Computed properties of PtInSi (F-43m)

This crystal was built from PtGaSi (F-43m) by replacing Ga by In.

How was it computed?
We optimised the atoms and lattice with plane-wave r2SCAN, keeping the symmetry. For comparison we relaxed it with PBEsol.

Computing times, on virtual CPUs of a shared AMD EPYC server
Method | k-points | One run
r2SCAN | 11×11×11 | 26 s on 1 CPU
PBEsol | 11×11×11 | 20 s on 1 CPU
r2SCAN+rVV10 | 11×11×11 | 18 s on 1 CPU
HSE06 | 9×9×9 | 23 s on 4 CPUs
One run is the wall time to compute the 3-atom cell from scratch, at fixed geometry with those k-points, plus any analysis of its bands, orbitals and charges, which differs between methods.

A machine-learned potential finds that this structure, once disturbed, distorts and gains at least 52 meV per atom. The plasma energy is the unscreened one, from the bands' slopes on the Fermi surface, which was sampled on a fine grid of its own, and not on the k-mesh. It is not the plasmon's energy, which is shifted by transitions between bands. Among metals that have been measured, Drude fits to optical data mostly come within 10% of such values for simple and noble metals. They are up to about 40% lower for transition metals and their compounds, and lower still for strongly correlated ones. Spin-orbit coupling can matter with Pt: in tests on metals with 5d elements, it lowered the plasma energy by 5% typically and 17% at most. The product ρλ of resistivity and mean free path follows from the Fermi surface alone, which was sampled on a fine grid of its own, and not on the k-mesh. It assumes one mean free path λ for all electrons, and gives neither ρ nor λ by itself. The smaller it is, the less resistivity a thin film's or wire's surfaces add. As a guide to real films it is rough: among metals that have been measured, fits to resistivity against thickness match it for some, and are larger for most, at times tenfold. Spin-orbit coupling can matter with Pt: in tests on W and Pt, it raised ρλ by 10 to 25%.

Where are the atoms?
The crystal is cubic (F-43m). Its primitive cell in extended XYZ format, in Å:
3
Lattice="0 3.0631 3.0631 3.0631 0 3.0631 3.0631 3.0631 0" pbc="T T T"
Si 1.532 1.532 1.532
In 4.595 4.595 4.595
Pt 0 0 0

What does the calculation predict?
Formation energy (eV/atom): r2SCAN gives −0.384, PBEsol gives −0.359
Volume per atom (Å³): r2SCAN gives 19.16, PBEsol gives 18.96
Drude plasma energy (mean over directions), in eV: r2SCAN gives 6.84, PBEsol gives 6.69
Resistivity times mean free path, ρλ (mean over directions), in 10⁻¹⁶ Ω m²: r2SCAN gives 11.3, PBEsol gives 11.2

It has no band gap in r2SCAN, and the states at the Fermi level are mainly Si p and In p. It has none in HSE06 either.

What is known of its stability?
At 0 K, PBEsol finds no imaginary vibration at the zone centre, though the machine-learned potential PET-MAD-S 1.6 finds a vibration that is very soft or unstable.